Crystal record: CsCu2F3 (Cmcm)

CsCu2F3 was derived from CsCu2Cl3 (Cmcm) by replacing Cl by F.

Method
Structure relaxed by PBEsol in the program GPAW. Also run on that structure: the hybrid HSE03 (VASP).

Computing times, on virtual CPUs of a shared server
Method | k-points | One run
PBEsol (GPAW) | 4×4×6 | 4.6 min on 2 CPUs
revTPSS (VASP) | 4×4×6 | not given
HSE03 (VASP) | 2×2×3 | not given
One run is the wall time to compute the 12-atom cell from scratch, at fixed geometry with those k-points, plus any analysis of its bands, orbitals and charges, which differs between methods.

The cell's proportions changed by 85% as it relaxed. A machine-learned potential finds that this structure, once disturbed, distorts and gains at least 46 meV per atom.

Structure
{"space_group": "Cmcm (No. 63)", "abc_angstrom": [5.75, 13.415, 5.118], "angles": [90, 90, 90], "sites": [["F", "4c", 0, 0.0932, 0.75], ["F", "8g", 0.2683, 0.1083, 0.25], ["Cu", "8e", 0.2682, 0, 0], ["Cs", "4c", 0, 0.2854, 0.25]]}

Cu has 4 F at 1.94 to 2.36 Å.

Properties
Method | Band gap (eV) | Formation energy (eV/atom) | Volume per atom (Å³) | Harmonic-mean electron mass (m_e)
PBEsol | 1.00 | −1.467 | 16.45 | 1.390
HSE03 | 2.28 | n/a | n/a | n/a

In PBEsol the gap is nearly direct; the valence edge is mainly Cu d; the conduction edge is mainly Cu d. The machine-learned potential SevenNet-0 has no result, as it relaxes the crystal to another structure.

Stability
At 0 K, local-orbital WC in the program SIESTA finds it unstable, with imaginary vibration at the zone centre (down to 29i cm⁻¹).